Trigonal Ta3Ti2C3Si2 from first principles

The starting structure is that of TaC (Fm-3m), with 2/5 of the Ta replaced by Ti and 2/5 of the C replaced by Si in one ordered arrangement.

We optimised the atoms and lattice with plane-wave PBEsol in VASP, keeping the symmetry. For comparison we relaxed it with the machine-learned potential PET-OMAD-S.

Computing times, on virtual CPUs of a shared server
Method | k-points | One run
PBEsol (VASP) | 11×11×11 | 4.4 min on 4 CPUs
r2SCAN (VASP) | 11×11×11 | 5.3 min on 8 CPUs
PET-OMAD-S | n/a | under 1 s on 1 CPU
One run is the wall time to compute the 10-atom cell from scratch, at fixed geometry with those k-points, plus any analysis of its bands, orbitals and charges, which differs between methods.

A machine-learned potential finds that this structure, once disturbed, distorts and gains at least 20 meV per atom. The density of states is a broadened average over interpolated bands, and can be 20% or more from the value at the Fermi level itself. The formation energy's elemental references include diamond-cubic C.

Formation energy (eV/atom): PBEsol gives −0.647, PET-OMAD-S gives −0.691
Volume per atom (Å³): PBEsol gives 12.89, PET-OMAD-S gives 12.81
Bulk modulus (GPa): PET-OMAD-S gives 193
Density of states at E_F (states/eV per atom): PBEsol gives 0.57

It has no band gap in PBEsol, and the states at the Fermi level are mainly Ti d and Ta d.

At 0 K, PET-OMAD-S finds it unstable, with imaginary vibration in a supercell of 40 atoms (down to 126i cm⁻¹).

Trigonal, R3m (No. 160, hexagonal axes), with a = 3.081 Å, c = 47.034 Å
C 3a (0, 0, 0.7060), 3a (0, 0, 0.0956), 3a (0, 0, 0.9008)
Si 3a (0, 0, 0.4962), 3a (0, 0, 0.3025)
Ti 3a (0, 0, 0.7856), 3a (0, 0, 0.5912)
Ta 3a (0, 0, 0.0139), 3a (0, 0, 0.4007), 3a (0, 0, 0.2077)